Orthorhombic SrLaNaSTe2 from first principles

This crystal was derived from SrLaAgSTe2 (Cmcm) by replacing Ag by Na.

VASP relaxed the cell in r2SCAN, with PBE PAW potentials (Na_pv, S, Sr_sv, Te, La), a 520 eV cutoff, Gaussian smearing of 0.02 eV. That geometry also served for the hybrid HSE06 (VASP). A copy was also relaxed with PBEsol (VASP) and the machine-learned potential PET-OMAD-S.

Computing times, on virtual CPUs of a shared Intel Xeon server
Method | k-points | One run
r2SCAN (VASP) | 7×7×3 | 5.2 min on 16 CPUs
PBEsol (VASP) | 7×7×3 | 2.8 min on 8 CPUs
HLE17 (VASP) | 7×7×3 | 11 min on 4 CPUs
HSE06 (VASP) | 4×4×2 | 22 min on 16 CPUs
PET-OMAD-S | n/a | 1.7 s on 1 CPU
One run is the wall time to compute the 12-atom cell from scratch, at fixed geometry with those k-points, plus any analysis of its bands, orbitals and charges, which differs between methods. Semilocal runs correct the energies, forces and stresses of HSE06 (VASP) for a coarse k-mesh, and a single run's time leaves them out.

Spin-orbit coupling is left out of the properties listed below, though the crystal holds Te. The formation energy's elemental references include the S8 molecule. The HSE06 k-mesh is coarse, which can put its gap about 0.05 eV off.

Band gap (eV): r2SCAN gives 1.52, HSE06 gives 1.79, PBEsol gives 0.99
Formation energy (eV/atom): r2SCAN gives −1.797, PBEsol gives −1.509, PET-OMAD-S gives −1.481
Volume per atom (Å³): r2SCAN gives 31.21, PBEsol gives 29.79, PET-OMAD-S gives 29.86
Bulk modulus (GPa): PET-OMAD-S gives 36
Harmonic-mean electron mass (m_e): r2SCAN gives 0.529
Harmonic-mean hole mass (m_e): r2SCAN gives 0.62

In r2SCAN the gap is indirect; the valence edge is mainly Te p; the conduction edge is mainly La d.

At 0 K, PET-OMAD-S finds no imaginary vibration in a supercell of 48 atoms.

{"space_group": "Cmcm (No. 63)", "abc_angstrom": [4.648, 14.714, 10.954], "angles": [90, 90, 90], "sites": [["S", "4c", 0, 0.0817, 0.75], ["Sr", "4c", 0, 0.269, 0.25], ["Na", "4c", 0, 0.5089, 0.25], ["Te", "8f", 0, 0.6469, 0.0566], ["La", "4a", 0, 0, 0]]}